Crystal record: Hf4AlN3 (P63/mmc)

This crystal was derived from Ti4AlN3 (P63/mmc) by replacing Ti by Hf.

How was it computed?
PBEsol: plane-wave DFT (VASP), gave the structure
SevenNet-l3i5: machine-learned potential, relaxed for itself

Computing times, on virtual CPUs of a shared server
Method | k-points | One run
PBEsol (VASP) | 13×13×2 | 3.2 min on 4 CPUs
SevenNet-l3i5 | n/a | 1.3 s on 1 CPU
One run is the wall time to compute the 16-atom cell from scratch, at fixed geometry with those k-points, plus any analysis of its bands, orbitals and charges, which differs between methods.

The density of states is a broadened average over interpolated bands, and can be 20% or more from the value at the Fermi level itself.

Where are the atoms?
The crystal is hexagonal (P63/mmc). Its primitive cell in fractional coordinates:
a, b, c = 3.164, 3.164, 24.607 Å; α, β, γ = 90°, 90°, 120°
N 0.6667 0.3333 0.1053
N 0.3333 0.6667 0.6053
N 0 0 0.5
N 0.6667 0.3333 0.3947
N 0.3333 0.6667 0.8947
N 0 0 0
Al 0.6667 0.3333 0.75
Al 0.3333 0.6667 0.25
Hf 0.3333 0.6667 0.4455
Hf 0.6667 0.3333 0.5545
Hf 0 0 0.6572
Hf 0 0 0.1572
Hf 0 0 0.8428
Hf 0.6667 0.3333 0.9455
Hf 0 0 0.3428
Hf 0.3333 0.6667 0.0545

What does the calculation predict?
Property | PBEsol | SevenNet-l3i5
Formation energy (eV/atom) | −1.609 | −1.464
Volume per atom (Å³) | 13.33 | 13.90
Bulk modulus (GPa) | n/a | 175
Density of states within 0.4 eV of E_F (states/eV per atom) | 0.23 | n/a

It has no band gap in PBEsol, and the states at the Fermi level are mainly Hf d.

What is known of its stability?
At 0 K, SevenNet-l3i5 finds no imaginary vibration in a supercell of 64 atoms.